LiCdB2 (P-6m2)

LiCdB2 was modelled from LiB (P63/mmc) by making a 1 + 1 superlattice of Li and Cd (0001) planes.

How was it computed?
We optimised the atoms and lattice with plane-wave PBEsol in VASP, keeping the symmetry. For comparison we relaxed it with the machine-learned potential PET-OMat-S.

Computing times, on virtual CPUs of a shared server
Method | k-points | One run
PBEsol (VASP) | 12×11×11 | not given
r2SCAN (Quantum ESPRESSO) | 12×11×11 | 2.6 min on 2 CPUs
PET-OMat-S | n/a | under 1 s on 1 CPU
One run is the wall time to compute the 4-atom cell from scratch, at fixed geometry with those k-points, plus any analysis of its bands, orbitals and charges, which differs between methods.

A machine-learned potential finds that this structure, once disturbed, distorts and gains at least 25 meV per atom. The density of states is a broadened average over interpolated bands, and can be 20% or more from the value at the Fermi level itself.

What does the calculation predict?
Formation energy (eV/atom): PBEsol gives 0.229, PET-OMat-S gives 0.193
Volume per atom (Å³): PBEsol gives 12.12, PET-OMat-S gives 12.59
Density of states within 0.4 eV of E_F (states/eV per atom): PBEsol gives 0.24

It has no band gap in PBEsol.

What is known of its stability?
At 0 K, PET-OMat-S finds it unstable against strain. In PBEsol it is unstable against its elements.

Where are the atoms?
The crystal is hexagonal (P-6m2). Its primitive cell in POSCAR format:
LiCdB2
1.0
0 0 3.2401
4.1563 0 0
2.0782 3.5995 0
Cd Li B
1 1 2
Direct
0.25 0.3333 0.3333
0.75 0.6667 0.6667
0.25 0 0
0.75 0 0